Relaxed structures: CoNi3Sn4

In CoNi3Sn4, every Ni atom was replaced by Ir or Pt. Each began in the structure of CoNi3Sn4, and the atoms and the lattice relaxed within its symmetry.

CoIr3Sn4 (R3), held on the lattice of CoNi3Sn4, relaxed in PBEsol:
{"group": "R3", "cell": {"a": 7.061, "c": 8.667}, "sites": [["Co", "3a", 0, 0, 0.3459], ["Ir", "9b", 0.1014, 0.7018, 0.5503], ["Sn", "3a", 0, 0, 0.6522], ["Sn", "9b", 0.0486, 0.2751, 0.117]]}
